Relaxed structures: CsCu2BiCl6

A uniaxial stress strained CsCu2BiCl6 along [0001]. Positive strain is tensile. Indices refer to the conventional cell of the ordered crystal (R-3). The atoms and the rest of the lattice relaxed, so that the only stress is the imposed one.

CsCu2BiCl6 (R-3), relaxed in PBEsol (our DFT code):
{"group": "R-3", "cell": {"a": 6.838, "c": 23.937}, "sites": [["Bi", "3b", 0, 0, 0.5], ["Cl", "18f", 0.0048, 0.356, 0.8985], ["Cs", "3a", 0, 0, 0], ["Cu", "6c", 0, 0, 0.2252]]}

CsCu2BiCl6 (R-3), relaxed in r2SCAN+D4 (our DFT code):
{"group": "R-3", "cell": {"a": 6.809, "c": 24.358}, "sites": [["Bi", "3b", 0, 0, 0.5], ["Cl", "18f", 0.0033, 0.3483, 0.8974], ["Cs", "3a", 0, 0, 0], ["Cu", "6c", 0, 0, 0.223]]}

CsCu2BiCl6 (R-3), relaxed in LDA (CP2K):
{"group": "R-3", "cell": {"a": 6.594, "c": 24.327}, "sites": [["Bi", "3b", 0, 0, 0.5], ["Cl", "18f", 0.0015, 0.3426, 0.5623], ["Cs", "3a", 0, 0, 0], ["Cu", "6c", 0, 0, 0.2213]]}

CsCu2BiCl6 (R-3), -1% uniaxial strain along [0001], relaxed in r2SCAN (our DFT code):
{"group": "R-3", "cell": {"a": 6.901, "c": 24.147}, "sites": [["Bi", "3b", 0, 0, 0.5], ["Cl", "18f", 0.0035, 0.3561, 0.898], ["Cs", "3a", 0, 0, 0], ["Cu", "6c", 0, 0, 0.2237]]}

CsCu2BiCl6 (R-3), -1% uniaxial strain along [0001], relaxed in PBEsol (our DFT code):
{"group": "R-3", "cell": {"a": 6.867, "c": 23.687}, "sites": [["Bi", "3b", 0, 0, 0.5], ["Cl", "18f", 0.0051, 0.6464, 0.8989], ["Cs", "3a", 0, 0, 0], ["Cu", "6c", 0, 0, 0.2256]]}

CsCu2BiCl6 (R-3), -1% uniaxial strain along [0001], relaxed in LDA (CP2K):
{"group": "R-3", "cell": {"a": 6.622, "c": 24.088}, "sites": [["Bi", "3b", 0, 0, 0.5], ["Cl", "18f", 0.0008, 0.6591, 0.4375], ["Cs", "3a", 0, 0, 0], ["Cu", "6c", 0, 0, 0.2212]]}

CsCu2BiCl6 (R-3), -2% uniaxial strain along [0001], relaxed in r2SCAN (our DFT code):
{"group": "R-3", "cell": {"a": 6.931, "c": 23.903}, "sites": [["Bi", "3b", 0, 0, 0.5], ["Cl", "18f", 0.0036, 0.6446, 0.8985], ["Cs", "3a", 0, 0, 0], ["Cu", "6c", 0, 0, 0.2242]]}

CsCu2BiCl6 (R-3), -2% uniaxial strain along [0001], relaxed in PBEsol (our DFT code):
{"group": "R-3", "cell": {"a": 6.896, "c": 23.448}, "sites": [["Bi", "3b", 0, 0, 0.5], ["Cl", "18f", 0.0053, 0.3617, 0.8995], ["Cs", "3a", 0, 0, 0], ["Cu", "6c", 0, 0, 0.226]]}

CsCu2BiCl6 (R-3), -2% uniaxial strain along [0001], relaxed in LDA (CP2K):
{"group": "R-3", "cell": {"a": 6.652, "c": 23.845}, "sites": [["Bi", "3b", 0, 0, 0.5], ["Cl", "18f", 0.0033, 0.6611, 0.4373], ["Cs", "3a", 0, 0, 0], ["Cu", "6c", 0, 0, 0.2212]]}

CsCu2BiCl6 (R-3), -3% uniaxial strain along [0001], relaxed in r2SCAN (our DFT code):
{"group": "R-3", "cell": {"a": 6.96, "c": 23.659}, "sites": [["Bi", "3b", 0, 0, 0.5], ["Cl", "18f", 0.0038, 0.6419, 0.8991], ["Cs", "3a", 0, 0, 0], ["Cu", "6c", 0, 0, 0.2247]]}

CsCu2BiCl6 (R-3), -3% uniaxial strain along [0001], relaxed in PBEsol (our DFT code):
{"group": "R-3", "cell": {"a": 6.925, "c": 23.209}, "sites": [["Bi", "3b", 0, 0, 0.5], ["Cl", "18f", 0.0055, 0.3646, 0.9], ["Cs", "3a", 0, 0, 0], ["Cu", "6c", 0, 0, 0.2265]]}

CsCu2BiCl6 (R-3), -3% uniaxial strain along [0001], relaxed in r2SCAN+D4 (our DFT code):
{"group": "R-3", "cell": {"a": 6.901, "c": 23.612}, "sites": [["Bi", "3b", 0, 0, 0.5], ["Cl", "18f", 0.0039, 0.3572, 0.8989], ["Cs", "3a", 0, 0, 0], ["Cu", "6c", 0, 0, 0.2245]]}

CsCu2BiCl6 (R-3), -3% uniaxial strain along [0001], relaxed in LDA (CP2K):
{"group": "R-3", "cell": {"a": 6.684, "c": 23.601}, "sites": [["Bi", "3b", 0, 0, 0.5], ["Cl", "18f", 0.0032, 0.676, 0.7703], ["Cs", "3a", 0, 0, 0], ["Cu", "6c", 0, 0, 0.2214]]}

CsCu2BiCl6 (R-3), -3% uniaxial strain along [0001], other dimensions held, relaxed in r2SCAN (our DFT code):
{"group": "R-3", "cell": {"a": 6.873, "c": 23.659}, "sites": [["Bi", "3b", 0, 0, 0.5], ["Cl", "18f", 0.0036, 0.6486, 0.8989], ["Cs", "3a", 0, 0, 0], ["Cu", "6c", 0, 0, 0.2245]]}

CsCu2BiCl6 (R-3), -3% uniaxial strain along [0001], other dimensions held, relaxed in PBEsol (our DFT code):
{"group": "R-3", "cell": {"a": 6.84, "c": 23.209}, "sites": [["Bi", "3b", 0, 0, 0.5], ["Cl", "18f", 0.0053, 0.6479, 0.8998], ["Cs", "3a", 0, 0, 0], ["Cu", "6c", 0, 0, 0.2262]]}

CsCu2BiCl6 (R-3), -3% uniaxial strain along [0001], other dimensions held, relaxed in LDA (CP2K):
{"group": "R-3", "cell": {"a": 6.592, "c": 23.601}, "sites": [["Bi", "3b", 0, 0, 0.5], ["Cl", "18f", 0.0008, 0.6577, 0.5629], ["Cs", "3a", 0, 0, 0], ["Cu", "6c", 0, 0, 0.2212]]}
